Relaxed structures: GaAl3N4

A uniaxial stress strained GaAl3N4 along [100]. Positive strain is tensile. Indices refer to the conventional cell of the ordered crystal (Pm). On the hexagonal axes of the simpler crystal in which Al and Ga aren't told apart, [100] is of the type <0001>. The atoms and the rest of the lattice relaxed, so that the only stress is the imposed one.

GaAl3N4 (Pm), -1% uniaxial strain along [100], relaxed in PBE (VASP):
{"group": "Pm", "cell": {"a": 5.031, "b": 3.156, "c": 5.464, "beta": 90.04}, "sites": [["Al", "1a", 0.0006, 0, 0.1674], ["Al", "1a", 0.5013, 0, 0.835], ["Al", "1b", 0.5015, 0.5, 0.3315], ["Ga", "1b", 0.0002, 0.5, 0.6662], ["N", "1a", 0.1243, 0, 0.8414], ["N", "1a", 0.6213, 0, 0.1672], ["N", "1b", 0.1222, 0.5, 0.3251], ["N", "1b", 0.6085, 0.5, 0.6662]]}

GaAl3N4 (Pm), -2% uniaxial strain along [100], relaxed in PBE (VASP):
{"group": "Pm", "cell": {"a": 4.981, "b": 3.163, "c": 5.476, "beta": 90.04}, "sites": [["Al", "1a", 0.0017, 0, 0.1674], ["Al", "1a", 0.5025, 0, 0.835], ["Al", "1b", 0.5027, 0.5, 0.3315], ["Ga", "1b", 0.0015, 0.5, 0.6661], ["N", "1a", 0.1231, 0, 0.8414], ["N", "1a", 0.6201, 0, 0.1673], ["N", "1b", 0.121, 0.5, 0.3251], ["N", "1b", 0.6074, 0.5, 0.6662]]}

GaAl3N4 (Pm), -3% uniaxial strain along [100], relaxed in PBE (VASP):
{"group": "Pm", "cell": {"a": 4.93, "b": 3.17, "c": 5.488, "beta": 90.04}, "sites": [["Al", "1a", 0.003, 0, 0.1674], ["Al", "1a", 0.5039, 0, 0.835], ["Al", "1b", 0.504, 0.5, 0.3315], ["Ga", "1b", 0.003, 0.5, 0.6661], ["N", "1a", 0.1217, 0, 0.8414], ["N", "1a", 0.6188, 0, 0.1673], ["N", "1b", 0.1197, 0.5, 0.3251], ["N", "1b", 0.6061, 0.5, 0.6662]]}

GaAl3N4 (Pm), -3% uniaxial strain along [100], other dimensions held, relaxed in PBE (VASP):
{"group": "Pm", "cell": {"a": 4.93, "b": 3.15, "c": 5.454, "beta": 90.04}, "sites": [["Al", "1a", 0.0025, 0, 0.1675], ["Al", "1a", 0.5034, 0, 0.8351], ["Al", "1b", 0.5035, 0.5, 0.3315], ["Ga", "1b", 0.0023, 0.5, 0.6661], ["N", "1a", 0.1223, 0, 0.8414], ["N", "1a", 0.6193, 0, 0.1673], ["N", "1b", 0.1202, 0.5, 0.3251], ["N", "1b", 0.6066, 0.5, 0.6662]]}
